Computed properties of In3AlP2Sb2 (Cmm2)

This crystal was built from In3AlP2As2 (Cmm2; itself made from InAs by substitution) by replacing As by Sb.

How was it computed?
Structure relaxed by r2SCAN in the program VASP. Also run on that structure: mBJ (VASP). Relaxed separately: PBEsol (VASP).

Computing times, on virtual CPUs of a shared Intel Xeon server
Method | k-points | One run
r2SCAN (VASP) | 4×4×4 | 2.4 min on 1 CPU
PBEsol (VASP) | 4×4×4 | 76 s on 1 CPU
mBJ (VASP) | 4×4×4 | 2.9 min on 1 CPU
One run is the wall time to compute the 8-atom cell from scratch, at fixed geometry with those k-points, plus any analysis of its bands, orbitals and charges, which differs between methods.

Spin-orbit coupling is left out of the properties listed below, though the crystal holds Sb. The formation energy's elemental references include orthorhombic P. The hardness isn't simulated, but is estimated as 0.151 times the shear modulus, by Teter's empirical rule. In tests on known covalent crystals, that was typically within 20% of the measured hardness, and at times 50% off. It leaves out the hardening of real samples by alloying, dopants and other defects.

Where are the atoms?
The crystal is orthorhombic (Cmm2). Its primitive cell in extended XYZ format, in Å:
8
Lattice="4.304 4.3436 0 4.304 -4.3436 0 0 0 -6.1383" pbc="T T T"
Al 4.304 0 -4.402
P 2.235 0 -3.129
P 6.373 0 -3.129
Sb 4.304 -2.066 -6.073
Sb 4.304 2.066 -6.073
In 0 0 -4.498
In 2.152 -2.172 -1.694
In 2.152 2.172 -1.694

What is known of its stability?
At 0 K, r2SCAN finds no imaginary vibration at the zone centre.

What does the calculation predict?
Band gap (eV): r2SCAN gives 0.44, mBJ gives 0.72, PBEsol gives 0.10
Formation energy (eV/atom): r2SCAN gives −0.289, PBEsol gives −0.129
Volume per atom (Å³): r2SCAN gives 28.69, PBEsol gives 28.32
Bulk modulus (GPa): PBEsol gives 55
Vickers hardness estimate (GPa): PBEsol gives 4.0

In r2SCAN the gap is direct.